Relaxed structures: K4AuCuAs2

In K4AuCuAs2, one Au atom in 4 was replaced by Mg, Cd or Hg. All runs used one cell of 32 atoms, in which the atoms and the lattice relaxed.

K4AuCuAs2 (C2/m), relaxed in vdW-DF3-opt2 (Quantum ESPRESSO):
{"group": "C2/m", "cell": {"a": 7.599, "b": 9.832, "c": 5.913, "beta": 91.44}, "sites": [["As", "4i", 0.2452, 0.5, 0.7666], ["Au", "2c", 0, 0, 0.5], ["Cu", "2a", 0, 0, 0], ["K", "8j", 0.1471, 0.328, 0.2532]]}

K4AuCuAs2 (C2/m), relaxed in r2SCAN+D3(BJ) (our DFT code):
{"group": "C2/m", "cell": {"a": 7.613, "b": 9.839, "c": 5.865, "beta": 91.5}, "sites": [["As", "4i", 0.2485, 0.5, 0.7661], ["Au", "2c", 0, 0, 0.5], ["Cu", "2a", 0, 0, 0], ["K", "8j", 0.1455, 0.3291, 0.2535]]}

K4AuCuAs2 (C2/m), relaxed in r2SCAN50 (our DFT code):
{"group": "C2/m", "cell": {"a": 7.627, "b": 9.963, "c": 5.986, "beta": 90.81}, "sites": [["As", "4i", 0.2475, 0, 0.2368], ["Au", "2c", 0, 0, 0.5], ["Cu", "2a", 0, 0, 0], ["K", "8j", 0.1457, 0.3307, 0.2533]]}

Mg substituting for Au in K4AuCuAs2 (C2/m), 1 in 4, spin-polarized, relaxed in r2SCAN (our DFT code) (doubtful: the k-mesh, or the interpolation on it, may be too coarse):
{"group": "C2/m", "cell": {"a": 11.777, "b": 20.028, "c": 9.655, "beta": 126.07}, "sites": [["As", "4i", 0.2426, 0, 0.7449], ["As", "4i", 0.2429, 0.5, 0.7594], ["As", "8j", 0.0058, 0.2498, 0.7466], ["Au", "2a", 0, 0, 0], ["Au", "4f", 0.25, 0.25, 0.5], ["Cu", "4h", 0, 0.2498, 0.5], ["Cu", "4i", 0.24, 0.5, 0.9993], ["K", "8j", 0.0517, 0.0848, 0.351], ["K", "8j", 0.0606, 0.4121, 0.3716], ["K", "8j", 0.1956, 0.1634, 0.1414], ["K", "8j", 0.2009, 0.3321, 0.1528], ["Mg", "2b", 0, 0.5, 0]]}

Mg substituting for Au in K4AuCuAs2 (C2/m), 1 in 4, spin-polarized, relaxed in PBEsol (our DFT code) (doubtful: the k-mesh, or the interpolation on it, may be too coarse):
{"group": "C2/m", "cell": {"a": 11.654, "b": 19.912, "c": 9.577, "beta": 126.04}, "sites": [["As", "4i", 0.2404, 0.5, 0.7428], ["As", "4i", 0.2419, 0, 0.7574], ["As", "8j", 0.0064, 0.2499, 0.7482], ["Au", "2b", 0, 0.5, 0], ["Au", "4f", 0.25, 0.25, 0.5], ["Cu", "4h", 0, 0.2499, 0.5], ["Cu", "4i", 0.2442, 0, 0.0018], ["K", "8j", 0.0516, 0.4146, 0.3509], ["K", "8j", 0.06, 0.0881, 0.3702], ["K", "8j", 0.1962, 0.3369, 0.1421], ["K", "8j", 0.2013, 0.1674, 0.1531], ["Mg", "2a", 0, 0, 0]]}

Mg substituting for Au in K4AuCuAs2 (C2/m), 1 in 4, spin-polarized, relaxed in r2SCAN+D3(BJ) (our DFT code) (doubtful: the k-mesh, or the interpolation on it, may be too coarse):
{"group": "C2/m", "cell": {"a": 11.607, "b": 19.772, "c": 9.553, "beta": 125.79}, "sites": [["As", "4i", 0.2414, 0.5, 0.7429], ["As", "4i", 0.2414, 0, 0.7559], ["As", "8j", 0.0073, 0.25, 0.7497], ["Au", "2b", 0, 0.5, 0], ["Au", "4f", 0.25, 0.25, 0.5], ["Cu", "4h", 0, 0.2502, 0.5], ["Cu", "4i", 0.2416, 0, 0.9998], ["K", "8j", 0.0531, 0.4149, 0.3533], ["K", "8j", 0.0612, 0.0881, 0.3725], ["K", "8j", 0.1945, 0.3367, 0.1399], ["K", "8j", 0.1998, 0.1675, 0.1504], ["Mg", "2a", 0, 0, 0]]}

Cd substituting for Au in K4AuCuAs2 (C2/m), 1 in 4, relaxed in r2SCAN (our DFT code) (doubtful: the k-mesh, or the interpolation on it, may be too coarse):
{"group": "C2/m", "cell": {"a": 11.815, "b": 20.001, "c": 9.644, "beta": 126.28}, "sites": [["As", "4i", 0.2393, 0, 0.7444], ["As", "4i", 0.243, 0.5, 0.757], ["As", "8j", 0.0061, 0.2504, 0.747], ["Au", "2a", 0, 0, 0], ["Au", "4f", 0.25, 0.25, 0.5], ["Cd", "2b", 0, 0.5, 0], ["Cu", "4h", 0, 0.2502, 0.5], ["Cu", "4i", 0.244, 0.5, 0], ["K", "8j", 0.0533, 0.0856, 0.3509], ["K", "8j", 0.0582, 0.4131, 0.3674], ["K", "8j", 0.1957, 0.1636, 0.1424], ["K", "8j", 0.1999, 0.333, 0.1511]]}

Cd substituting for Au in K4AuCuAs2 (C2/m), 1 in 4, relaxed in PBEsol (our DFT code) (doubtful: the k-mesh, or the interpolation on it, may be too coarse):
{"group": "C2/m", "cell": {"a": 11.696, "b": 19.894, "c": 9.569, "beta": 126.32}, "sites": [["As", "4i", 0.2385, 0, 0.7441], ["As", "4i", 0.2422, 0.5, 0.7542], ["As", "8j", 0.0069, 0.2504, 0.7486], ["Au", "2a", 0, 0, 0], ["Au", "4f", 0.25, 0.25, 0.5], ["Cd", "2b", 0, 0.5, 0], ["Cu", "4h", 0, 0.2503, 0.5], ["Cu", "4i", 0.2474, 0.5, 0.0011], ["K", "8j", 0.0531, 0.0861, 0.3509], ["K", "8j", 0.0571, 0.4128, 0.3655], ["K", "8j", 0.1962, 0.1632, 0.1431], ["K", "8j", 0.2001, 0.3332, 0.1509]]}

Cd substituting for Au in K4AuCuAs2 (C2/m), 1 in 4, relaxed in vdW-DF3-opt2 (Quantum ESPRESSO) (doubtful: the k-mesh, or the interpolation on it, may be too coarse):
{"group": "C2/m", "cell": {"a": 11.754, "b": 19.744, "c": 9.562, "beta": 126.4}, "sites": [["As", "4i", 0.2361, 0.5, 0.7387], ["As", "4i", 0.2396, 0, 0.7504], ["As", "8j", 0.0095, 0.2495, 0.7535], ["Au", "2b", 0, 0.5, 0], ["Au", "4f", 0.25, 0.25, 0.5], ["Cd", "2a", 0, 0, 0], ["Cu", "4h", 0, 0.2499, 0.5], ["Cu", "4i", 0.2458, 0, 0.0006], ["K", "8j", 0.0532, 0.4134, 0.3508], ["K", "8j", 0.0581, 0.0878, 0.3665], ["K", "8j", 0.1958, 0.3369, 0.1427], ["K", "8j", 0.1998, 0.1661, 0.1508]]}

Cd substituting for Au in K4AuCuAs2 (C2/m), 1 in 4, relaxed in r2SCAN+D3(BJ) (our DFT code) (doubtful: the k-mesh, or the interpolation on it, may be too coarse):
{"group": "C2/m", "cell": {"a": 11.635, "b": 19.735, "c": 9.542, "beta": 126.0}, "sites": [["As", "4i", 0.2379, 0, 0.7421], ["As", "4i", 0.2416, 0.5, 0.7536], ["As", "8j", 0.0077, 0.2505, 0.7501], ["Au", "2a", 0, 0, 0], ["Au", "4f", 0.25, 0.25, 0.5], ["Cd", "2b", 0, 0.5, 0], ["Cu", "4h", 0, 0.2502, 0.5], ["Cu", "4i", 0.2454, 0.5, 0.0004], ["K", "8j", 0.0548, 0.0859, 0.3533], ["K", "8j", 0.0589, 0.413, 0.3685], ["K", "8j", 0.1944, 0.1633, 0.1405], ["K", "8j", 0.1988, 0.3334, 0.1487]]}

Cd substituting for Au in K4AuCuAs2 (C2/m), 1 in 4, relaxed in HSE06 (our DFT code):
{"group": "C2/m", "cell": {"a": 11.997, "b": 20.186, "c": 9.745, "beta": 127.02}, "sites": [["As", "4i", 0.24, 0, 0.7454], ["As", "4i", 0.2439, 0.5, 0.7569], ["As", "8j", 0.0051, 0.2504, 0.7463], ["Au", "2a", 0, 0, 0], ["Au", "4f", 0.25, 0.25, 0.5], ["Cd", "2b", 0, 0.5, 0], ["Cu", "4h", 0, 0.2502, 0.5], ["Cu", "4i", 0.2463, 0.5, 0.0006], ["K", "8j", 0.053, 0.0858, 0.3507], ["K", "8j", 0.0576, 0.413, 0.3668], ["K", "8j", 0.1962, 0.1634, 0.1423], ["K", "8j", 0.1999, 0.3329, 0.1509]]}

Hg substituting for Au in K4AuCuAs2 (C2/m), 1 in 4, spin-polarized, relaxed in r2SCAN (our DFT code):
{"group": "C2/m", "cell": {"a": 11.861, "b": 19.947, "c": 9.611, "beta": 126.33}, "sites": [["As", "4i", 0.2309, 0.5, 0.7363], ["As", "4i", 0.2431, 0, 0.7579], ["As", "8j", 0.0056, 0.2488, 0.7472], ["Au", "2b", 0, 0.5, 0], ["Au", "4f", 0.25, 0.25, 0.5], ["Cu", "4h", 0, 0.2487, 0.5], ["Cu", "4i", 0.2485, 0.5, 0.9934], ["Hg", "2a", 0, 0, 0], ["K", "8j", 0.0549, 0.4141, 0.3517], ["K", "8j", 0.0573, 0.0859, 0.3633], ["K", "8j", 0.196, 0.3354, 0.1437], ["K", "8j", 0.2004, 0.1655, 0.1507]]}

Hg substituting for Au in K4AuCuAs2 (C2/m), 1 in 4, spin-polarized, relaxed in PBEsol (our DFT code):
{"group": "C2/m", "cell": {"a": 11.748, "b": 19.87, "c": 9.553, "beta": 126.42}, "sites": [["As", "4i", 0.2338, 0, 0.7406], ["As", "4i", 0.2425, 0.5, 0.754], ["As", "8j", 0.0066, 0.251, 0.7487], ["Au", "2a", 0, 0, 0], ["Au", "4f", 0.25, 0.25, 0.5], ["Cu", "4h", 0, 0.2509, 0.5], ["Cu", "4i", 0.2463, 0, 0.9948], ["Hg", "2b", 0, 0.5, 0], ["K", "8j", 0.0547, 0.0864, 0.3517], ["K", "8j", 0.0559, 0.4134, 0.3621], ["K", "8j", 0.1965, 0.1639, 0.1442], ["K", "8j", 0.2007, 0.3343, 0.1512]]}

Hg substituting for Au in K4AuCuAs2 (C2/m), 1 in 4, spin-polarized, relaxed in r2SCAN+D3(BJ) (our DFT code):
{"group": "C2/m", "cell": {"a": 11.682, "b": 19.692, "c": 9.513, "beta": 126.04}, "sites": [["As", "4i", 0.2292, 0.5, 0.7332], ["As", "4i", 0.2414, 0, 0.7552], ["As", "8j", 0.0073, 0.2487, 0.7504], ["Au", "2b", 0, 0.5, 0], ["Au", "4f", 0.25, 0.25, 0.5], ["Cu", "4h", 0, 0.2488, 0.5], ["Cu", "4i", 0.2481, 0.5, 0.9929], ["Hg", "2a", 0, 0, 0], ["K", "8j", 0.0562, 0.4136, 0.3532], ["K", "8j", 0.0584, 0.0861, 0.3648], ["K", "8j", 0.1949, 0.3356, 0.1418], ["K", "8j", 0.1993, 0.165, 0.1486]]}
